Orthorhombic TiNb2CN2 from first principles

The starting structure is that of NbN (Fm-3m), with 1/3 of the N replaced by C and 1/3 of the Nb replaced by Ti in one ordered arrangement.

Structure relaxed by PBEsol in the program Quantum ESPRESSO. Relaxed separately: the machine-learned potential PET-MAD-S 1.6.

Computing times, on virtual CPUs of a shared server
Method | k-points | One run
PBEsol (Quantum ESPRESSO) | 12×12×12 | 1.9 min on 8 CPUs
PET-MAD-S 1.6 | n/a | under 1 s on 1 CPU
One run is the wall time to compute the 6-atom cell from scratch, at fixed geometry with those k-points, plus any analysis of its bands, orbitals and charges, which differs between methods.

The density of states is a broadened average over interpolated bands, and can be 20% or more from the value at the Fermi level itself. The formation energy's elemental references include diamond-cubic C.

The crystal is orthorhombic (Imm2). Its primitive cell in fractional coordinates:
a, b, c = 3.065, 4.337, 5.354 Å; α, β, γ = 113.89°, 106.63°, 90°
C 0.3403 0.3403 0.6805
N 0.0017 0.0017 0.0035
N 0.6584 0.6584 0.3167
Ti 0.9937 0.4937 0.9875
Nb 0.3315 0.8315 0.6629
Nb 0.6744 0.1744 0.3488

Formation energy (eV/atom): PBEsol gives −1.259, PET-MAD-S 1.6 gives −1.261
Volume per atom (Å³): PBEsol gives 10.30, PET-MAD-S 1.6 gives 10.63
Bulk modulus (GPa): PET-MAD-S 1.6 gives 274
Density of states at E_F (states/eV per atom): PBEsol gives 0.35

It has no band gap in PBEsol, and the states at the Fermi level are mainly Nb d and Ti d.

At 0 K, PET-MAD-S 1.6 finds it unstable, with imaginary vibration in a supercell of 48 atoms (down to 106i cm⁻¹).